Ru3PtPdNi (Pmm2)

This crystal was derived from Fe3PtPdNi (Pmm2; itself made from FePd by substitution) by replacing Fe by Ru.

Method
Structure relaxed by PBE in the program VASP. Relaxed separately: the machine-learned potential PET-OMat-S.

Computing times, on virtual CPUs of a shared server
Method | k-points | One run
PBE (VASP) | 15×11×5 | not given
r2SCAN (Quantum ESPRESSO) | 15×11×5 | 7.7 min on 16 CPUs
PET-OMat-S | n/a | under 1 s on 1 CPU
One run is the wall time to compute the 6-atom cell from scratch, at fixed geometry with those k-points, plus any analysis of its bands, orbitals and charges, which differs between methods.

The density of states is a broadened average over interpolated bands, and can be 20% or more from the value at the Fermi level itself. The properties listed below are for a state with no moment on Ni.

Structure
The crystal is orthorhombic (Pmm2). Its primitive cell in fractional coordinates:
a, b, c = 2.692, 3.858, 8.029 Å; α, β, γ = 90°, 90°, 90°
Ru 0 0 0.9846
Ru 0 0 0.6811
Ru 0 0 0.3334
Ni 0.5 0.5 0.8328
Pd 0.5 0.5 0.5079
Pt 0.5 0.5 0.1603

Stability
At 0 K, PET-OMat-S finds no imaginary vibration in a supercell of 48 atoms. In PBE it is unstable against its elements.

Properties
Formation energy (eV/atom): PBE gives 0.170, PET-OMat-S gives 0.172
Volume per atom (Å³): PBE gives 13.90, PET-OMat-S gives 13.87
Bulk modulus (GPa): PET-OMat-S gives 244
Density of states at E_F (states/eV per atom): PBE gives 1.52

It has no band gap in PBE.